Relaxed structures: Pt2GeSi

Biaxial strain was applied to Pt2GeSi in the (010) plane. Positive strain is tensile. Indices refer to the conventional cell of the ordered crystal (P21/m). The atoms and the rest of the lattice relaxed, so that the only stress is the imposed one.

Pt2GeSi (P21/m), -1.5% biaxial strain in the (010) plane, relaxed in PBEsol (GPAW):
{"group": "P2_1/m", "cell": {"a": 5.575, "b": 3.709, "c": 5.96, "beta": 90.26}, "sites": [["Ge", "2e", 0.3191, 0.75, 0.9085], ["Pt", "2e", 0.0018, 0.75, 0.2029], ["Pt", "2e", 0.4967, 0.75, 0.3188], ["Si", "2e", 0.181, 0.25, 0.4126]]}

Pt2GeSi (P21/m), +1.5% biaxial strain in the (010) plane, relaxed in PBEsol (GPAW):
{"group": "P2_1/m", "cell": {"a": 5.745, "b": 3.577, "c": 6.141, "beta": 90.26}, "sites": [["Ge", "2e", 0.3155, 0.75, 0.9168], ["Pt", "2e", 0.005, 0.75, 0.2069], ["Pt", "2e", 0.498, 0.75, 0.3174], ["Si", "2e", 0.1853, 0.25, 0.4213]]}

Pt2GeSi (P21/m), +3% biaxial strain in the (010) plane, relaxed in PBEsol (GPAW):
{"group": "P2_1/m", "cell": {"a": 5.83, "b": 3.507, "c": 6.232, "beta": 90.26}, "sites": [["Ge", "2e", 0.3137, 0.75, 0.9205], ["Pt", "2e", 0.007, 0.75, 0.2096], ["Pt", "2e", 0.4984, 0.75, 0.3166], ["Si", "2e", 0.1877, 0.25, 0.4255]]}

Pt2GeSi (P21/m), +3% biaxial strain in the (010) plane, other dimensions held, relaxed in PBEsol (GPAW):
{"group": "P2_1/m", "cell": {"a": 5.83, "b": 3.641, "c": 6.232, "beta": 90.26}, "sites": [["Ge", "2e", 0.3124, 0.75, 0.9153], ["Pt", "2e", 0.0113, 0.75, 0.2116], ["Pt", "2e", 0.4964, 0.25, 0.6832], ["Si", "2e", 0.1883, 0.25, 0.4208]]}
